Relaxed structures: Ti3Ni4Ge2Si2

In Ti3Ni4Ge2Si2, one Ni atom in 12 was replaced by Zn, Pd or Au. All runs used one cell of 33 atoms, in which the atoms and the lattice relaxed.

Ti3Ni4Ge2Si2 (C2/m), relaxed in HSEsol:
{"group": "C2/m", "cell": {"a": 7.268, "b": 12.149, "c": 3.693, "beta": 120.52}, "sites": [["Ge", "4i", 0.2002, 0.5, 0.2001], ["Ni", "8j", 0.2003, 0.1816, 0.7002], ["Si", "4g", 0, 0.2129, 0], ["Ti", "2a", 0, 0, 0], ["Ti", "4h", 0, 0.3732, 0.5]]}

Ti3Ni4Ge2Si2 (C2/m), relaxed in HSE06:
{"group": "C2/m", "cell": {"a": 7.329, "b": 12.248, "c": 3.722, "beta": 120.51}, "sites": [["Ge", "4i", 0.1999, 0.5, 0.1998], ["Ni", "8j", 0.2004, 0.1817, 0.7003], ["Si", "4g", 0, 0.2129, 0], ["Ti", "2a", 0, 0, 0], ["Ti", "4h", 0, 0.373, 0.5]]}

Zn substituting for Ni in Ti3Ni4Ge2Si2 (C2/m), 1 in 12, relaxed in r2SCAN:
33
Lattice="-1.8689 -3.1637 -6.1677 1.8669 3.1883 -6.1798 7.4792 -6.3564 0.0139" pbc="T T T"
Ti 3.718 -3.13 -10.804
Ni 5.583 -5.064 -10.092
Ni 1.868 -1.217 -10.123
Si 7.471 -6.313 -9.705
Si 1.803 -3.099 -8.849
Si 5.667 -3.109 -8.841
Zn 3.728 -4.408 -8.354
Ni 7.478 -4.433 -8.394
Ni -0.028 -1.864 -8.422
Ni 3.732 -1.923 -8.419
Ti 1.864 0.01 -7.751
Ti 5.619 -6.359 -7.718
Ge 7.491 -5.077 -6.167
Ti 1.83 -3.176 -6.164
Ti 5.632 -3.163 -6.163
Ge -0.006 -1.256 -6.18
Ge 3.722 -1.289 -6.175
Ge 3.725 1.262 -6.177
Ge 3.752 -7.619 -6.144
Ge 3.752 -5.091 -6.086
Ti 5.636 -6.365 -4.592
Ti 1.861 -0.013 -4.625
Ni 3.715 -4.414 -3.913
Ni 7.499 -4.443 -3.939
Ni 0.003 -1.894 -3.939
Ni 3.762 -1.895 -3.933
Si 5.613 -3.242 -3.547
Si 1.872 -3.146 -3.51
Si 0.007 -0.001 -2.646
Ni 5.648 -5.091 -2.203
Ni 1.871 -1.253 -2.215
Ti 3.732 -3.229 -1.534
Ti 0.013 -0.006 -0.012

Zn substituting for Ni in Ti3Ni4Ge2Si2 (C2/m), 1 in 12, relaxed in PBEsol:
33
Lattice="-1.8621 -3.1509 -6.141 1.8594 3.1744 -6.1523 7.4496 -6.3292 0.0138" pbc="T T T"
Ti 3.702 -3.118 -10.769
Ni 5.561 -5.046 -10.05
Ni 1.861 -1.213 -10.082
Si 7.443 -6.286 -9.658
Si 1.795 -3.088 -8.814
Si 5.644 -3.098 -8.806
Ni 7.448 -4.41 -8.355
Ni -0.03 -1.858 -8.381
Ni 3.717 -1.921 -8.378
Zn 3.712 -4.392 -8.319
Ti 5.596 -6.325 -7.672
Ti 1.857 0.007 -7.704
Ge -0.007 -1.255 -6.152
Ge 3.709 1.258 -6.15
Ge 3.74 -7.59 -6.116
Ge 3.736 -5.064 -6.06
Ge 7.462 -5.051 -6.14
Ti 1.821 -3.163 -6.136
Ti 5.61 -3.145 -6.138
Ge 3.706 -1.291 -6.146
Ti 5.613 -6.335 -4.585
Ti 1.854 -0.013 -4.616
Ni 3.698 -4.393 -3.896
Ni 7.471 -4.422 -3.923
Ni 0.004 -1.891 -3.925
Ni 3.745 -1.892 -3.915
Si 5.591 -3.23 -3.534
Si 1.863 -3.135 -3.487
Si 0.007 -0.002 -2.642
Ni 5.625 -5.068 -2.191
Ni 1.864 -1.245 -2.203
Ti 3.718 -3.21 -1.513
Ti 0.015 -0.006 -0.014

Zn substituting for Ni in Ti3Ni4Ge2Si2 (C2/m), 1 in 12, relaxed in HSE06:
33
Lattice="-1.8643 -3.1506 -6.1606 1.8649 3.1796 -6.1758 7.4661 -6.3346 0.0146" pbc="T T T"
Ti 3.711 -3.109 -10.788
Ni 5.569 -5.038 -10.081
Ni 1.862 -1.206 -10.12
Si 7.457 -6.282 -9.705
Si 1.794 -3.075 -8.838
Si 5.667 -3.082 -8.835
Ni 7.467 -4.417 -8.381
Ni 3.722 -1.91 -8.403
Ni -0.031 -1.844 -8.413
Zn 3.725 -4.386 -8.339
Ti 1.863 0.011 -7.757
Ti 5.612 -6.347 -7.716
Ge 7.477 -5.066 -6.164
Ti 1.824 -3.172 -6.161
Ti 5.629 -3.152 -6.163
Ge 3.717 -1.282 -6.168
Ge 0 -1.247 -6.173
Ge 3.715 1.253 -6.174
Ge 3.751 -7.589 -6.131
Ge 3.749 -5.08 -6.073
Ti 5.631 -6.344 -4.577
Ti 1.859 -0.015 -4.615
Ni 3.707 -4.395 -3.919
Ni 7.49 -4.431 -3.943
Ni 0.002 -1.878 -3.932
Ni 3.762 -1.88 -3.933
Si 5.603 -3.24 -3.551
Si 1.872 -3.132 -3.514
Si 0.009 0.002 -2.634
Ni 5.644 -5.068 -2.19
Ni 1.869 -1.25 -2.21
Ti 3.723 -3.231 -1.539
Ti 0.014 -0.008 -0.011

Pd substituting for Ni in Ti3Ni4Ge2Si2 (C2/m), 1 in 12, relaxed in r2SCAN:
33
Lattice="-1.8703 -3.158 -6.1551 1.8701 3.2127 -6.1833 7.4884 -6.3752 0.0283" pbc="T T T"
Ti 3.725 -3.129 -10.781
Ni 5.635 -5.065 -10.077
Ni 1.863 -1.204 -10.115
Si 7.488 -6.32 -9.672
Si 1.828 -3.085 -8.826
Si 5.655 -3.098 -8.81
Ni 7.488 -4.416 -8.38
Ni -0.015 -1.854 -8.41
Ni 3.733 -1.818 -8.431
Pd 3.739 -4.415 -8.328
Ti 5.638 -6.398 -7.691
Ti 1.871 0.033 -7.739
Ti 1.866 -3.166 -6.169
Ti 5.617 -3.174 -6.16
Ge 0.009 -1.259 -6.163
Ge 3.731 -1.261 -6.169
Ge 3.742 1.3 -6.186
Ti 1.875 3.205 -6.178
Ge 3.746 -7.646 -6.124
Ge 7.489 -5.077 -6.15
Ge 3.75 -5.125 -6.046
Ti 5.642 -6.376 -4.573
Ti 1.863 0.019 -4.62
Ni 7.501 -4.457 -3.909
Ni 3.737 -4.427 -3.878
Ni -0.001 -1.888 -3.919
Ni 3.73 -1.896 -3.936
Si 5.623 -3.218 -3.555
Si 1.867 -3.145 -3.531
Si 0.006 0.011 -2.633
Ni 5.643 -5.084 -2.215
Ni 1.874 -1.248 -2.232
Ti 3.723 -3.235 -1.536

Pd substituting for Ni in Ti3Ni4Ge2Si2 (C2/m), 1 in 12, relaxed in PBEsol:
33
Lattice="-1.8615 -3.1444 -6.1328 1.8613 3.1995 -6.1612 7.453 -6.3482 0.0286" pbc="T T T"
Ti 3.708 -3.12 -10.751
Ni 1.854 -1.195 -10.085
Ni 5.606 -5.043 -10.042
Si 7.453 -6.291 -9.629
Si 1.82 -3.07 -8.801
Si 5.627 -3.082 -8.784
Ni -0.015 -1.846 -8.375
Ni 3.715 -1.811 -8.397
Pd 3.721 -4.393 -8.295
Ni 7.451 -4.392 -8.342
Ti 5.609 -6.369 -7.653
Ti 1.862 0.031 -7.702
Ge 3.724 1.295 -6.164
Ti 1.867 3.189 -6.154
Ge 3.728 -7.62 -6.101
Ge 7.454 -5.053 -6.126
Ti 1.859 -3.159 -6.149
Ti 5.588 -3.164 -6.141
Ge 0.009 -1.258 -6.14
Ge 3.713 -1.261 -6.148
Ge 3.733 -5.102 -6.025
Ti 5.615 -6.349 -4.565
Ti 1.855 0.017 -4.612
Ni 3.718 -4.404 -3.87
Ni 7.467 -4.435 -3.9
Ni -0.002 -1.88 -3.909
Ni 3.715 -1.887 -3.925
Si 5.596 -3.202 -3.54
Si 1.858 -3.129 -3.514
Si 0.006 0.012 -2.628
Ni 5.617 -5.061 -2.203
Ni 1.866 -1.239 -2.218
Ti 3.708 -3.222 -1.52

Pd substituting for Ni in Ti3Ni4Ge2Si2 (C2/m), 1 in 12, relaxed in HSEsol:
33
Lattice="-1.8537 -3.1177 -6.0869 1.8538 3.1766 -6.1173 7.4184 -6.2962 0.0304" pbc="T T T"
Ti 3.692 -3.085 -10.66
Ni 5.58 -4.997 -9.967
Ni 1.845 -1.189 -10.004
Si 7.418 -6.239 -9.572
Si 5.606 -3.056 -8.706
Si 1.808 -3.042 -8.72
Ni 7.42 -4.362 -8.287
Ni -0.017 -1.826 -8.317
Ni 3.698 -1.79 -8.337
Pd 3.704 -4.361 -8.24
Ti 1.854 0.036 -7.658
Ti 5.581 -6.308 -7.606
Ge 3.711 -7.547 -6.054
Ge 7.419 -5.013 -6.08
Ti 1.849 -3.124 -6.102
Ti 5.565 -3.131 -6.096
Ge 0.008 -1.238 -6.095
Ge 3.699 -1.238 -6.101
Ge 3.706 1.285 -6.119
Ti 1.859 3.169 -6.112
Ge 3.715 -5.057 -5.976
Ti 1.846 0.021 -4.567
Ti 5.589 -6.293 -4.519
Ni 7.432 -4.404 -3.862
Ni -0.002 -1.863 -3.878
Ni 3.696 -1.869 -3.894
Ni 3.703 -4.374 -3.83
Si 5.571 -3.183 -3.529
Si 1.85 -3.108 -3.501
Si 0.006 0.01 -2.597
Ni 5.591 -5.02 -2.187
Ni 1.856 -1.235 -2.206
Ti 3.692 -3.188 -1.519

Pd substituting for Ni in Ti3Ni4Ge2Si2 (C2/m), 1 in 12, relaxed in HSE06:
33
Lattice="-1.8679 -3.1464 -6.1365 1.868 3.2036 -6.1661 7.475 -6.3519 0.0295" pbc="T T T"
Ti 3.72 -3.112 -10.745
Ni 1.859 -1.204 -10.082
Ni 5.623 -5.042 -10.049
Si 7.475 -6.297 -9.652
Si 1.823 -3.073 -8.79
Si 5.648 -3.086 -8.776
Ni 7.477 -4.404 -8.356
Ni -0.016 -1.843 -8.385
Ni 3.726 -1.807 -8.405
Pd 3.733 -4.403 -8.308
Ti 5.625 -6.367 -7.672
Ti 1.868 0.035 -7.722
Ti 1.862 -3.151 -6.151
Ge 3.727 -1.247 -6.15
Ge 3.734 1.295 -6.167
Ti 1.873 3.196 -6.161
Ge 3.739 -7.612 -6.105
Ge 7.476 -5.061 -6.13
Ti 5.609 -3.159 -6.144
Ge 0.008 -1.248 -6.144
Ge 3.743 -5.103 -6.027
Ti 5.631 -6.35 -4.554
Ti 1.861 0.021 -4.6
Ni 3.732 -4.416 -3.861
Ni 7.488 -4.444 -3.894
Ni -0.001 -1.879 -3.908
Ni 3.723 -1.885 -3.925
Si 5.613 -3.211 -3.557
Si 1.864 -3.137 -3.529
Si 0.006 0.01 -2.617
Ni 5.633 -5.064 -2.207
Ni 1.87 -1.248 -2.226
Ti 3.719 -3.216 -1.535

Au substituting for Ni in Ti3Ni4Ge2Si2 (C2/m), 1 in 12, relaxed in r2SCAN:
33
Lattice="-1.8747 -3.1626 -6.1668 1.8742 3.2259 -6.1993 7.5058 -6.3932 0.033" pbc="T T T"
Ti 3.719 -3.114 -10.818
Ni 1.87 -1.186 -10.153
Ni 5.645 -5.075 -10.094
Si 7.506 -6.323 -9.687
Si 1.797 -3.052 -8.868
Si 5.701 -3.07 -8.849
Ni 7.502 -4.416 -8.392
Ni -0.032 -1.842 -8.425
Ni 3.737 -1.819 -8.449
Au 3.745 -4.425 -8.318
Ti 1.873 0.04 -7.758
Ti 5.667 -6.439 -7.697
Ge 7.51 -5.087 -6.166
Ti -1.86 -3.173 -6.163
Ti 1.859 -3.17 -6.178
Ti 5.633 -3.173 -6.171
Ge 0.012 -1.257 -6.175
Ge 3.729 -1.264 -6.177
Ge 3.75 1.305 -6.209
Ge 3.755 -7.671 -6.124
Ge 3.766 -5.163 -6.007
Ti 5.673 -6.402 -4.583
Ti 1.861 0.026 -4.639
Ni 7.53 -4.47 -3.924
Ni 3.732 -4.42 -3.878
Ni -0.002 -1.889 -3.93
Ni 3.74 -1.899 -3.944
Si 5.642 -3.269 -3.584
Si 1.867 -3.14 -3.528
Si 0.009 0.01 -2.643
Ni 5.673 -5.091 -2.205
Ni 1.882 -1.243 -2.233
Ti 3.717 -3.277 -1.526

Au substituting for Ni in Ti3Ni4Ge2Si2 (C2/m), 1 in 12, relaxed in PBEsol:
33
Lattice="-1.8675 -3.1492 -6.1403 1.8665 3.2127 -6.1728 7.4738 -6.3653 0.0334" pbc="T T T"
Ti 0.014 0.051 -12.307
Ti 3.703 -3.107 -10.782
Ni 5.618 -5.053 -10.05
Ni 1.862 -1.175 -10.114
Si 7.474 -6.294 -9.636
Si 5.676 -3.055 -8.817
Si 1.79 -3.037 -8.837
Ni 7.47 -4.392 -8.351
Ni -0.033 -1.838 -8.386
Ni 3.72 -1.815 -8.412
Au 3.729 -4.403 -8.282
Ti 1.865 0.041 -7.712
Ti 5.64 -6.405 -7.649
Ti 1.852 -3.163 -6.155
Ti 5.605 -3.161 -6.151
Ge 3.713 -1.263 -6.153
Ge 3.733 1.3 -6.181
Ge 3.74 -7.646 -6.098
Ge 7.477 -5.061 -6.137
Ge 0.013 -1.256 -6.148
Ge 3.749 -5.141 -5.98
Ti 5.648 -6.372 -4.574
Ti 1.854 0.024 -4.63
Ni 3.714 -4.395 -3.862
Ni 7.501 -4.446 -3.908
Ni -0.003 -1.882 -3.916
Ni 3.727 -1.891 -3.928
Si 5.618 -3.253 -3.57
Si 1.858 -3.124 -3.508
Si 0.009 0.009 -2.635
Ni 5.649 -5.069 -2.195
Ni 1.876 -1.235 -2.218
Ti 3.704 -3.26 -1.506

Au substituting for Ni in Ti3Ni4Ge2Si2 (C2/m), 1 in 12, relaxed in HSE06:
33
Lattice="-1.879 -3.152 -6.144 1.8675 3.2167 -6.1739 7.5003 -6.3728 0.0403" pbc="T T T"
Ti -0.001 0.052 -12.312
Ti 3.706 -3.1 -10.778
Ni 1.855 -1.183 -10.106
Ni 5.629 -5.052 -10.043
Si 7.489 -6.301 -9.649
Si 5.694 -3.057 -8.802
Si 1.784 -3.042 -8.83
Ni 7.493 -4.406 -8.353
Ni -0.039 -1.832 -8.396
Ni 3.728 -1.809 -8.415
Au 3.737 -4.408 -8.287
Ti 5.65 -6.413 -7.655
Ti 1.866 0.043 -7.727
Ti 1.85 -3.158 -6.16
Ge 0.008 -1.25 -6.152
Ge 3.725 -1.255 -6.153
Ge 3.737 1.3 -6.182
Ge 3.748 -7.644 -6.095
Ge 7.495 -5.075 -6.13
Ti 5.627 -3.163 -6.142
Ge 3.757 -5.142 -5.977
Ti 5.665 -6.384 -4.561
Ti 1.857 0.023 -4.623
Ni 7.518 -4.459 -3.892
Ni 3.728 -4.411 -3.851
Ni -0.006 -1.879 -3.912
Ni 3.736 -1.89 -3.927
Si 5.633 -3.263 -3.574
Si 1.865 -3.133 -3.524
Si 0.01 0.006 -2.623
Ni 5.672 -5.075 -2.193
Ni 1.877 -1.245 -2.228
Ti 3.717 -3.259 -1.511
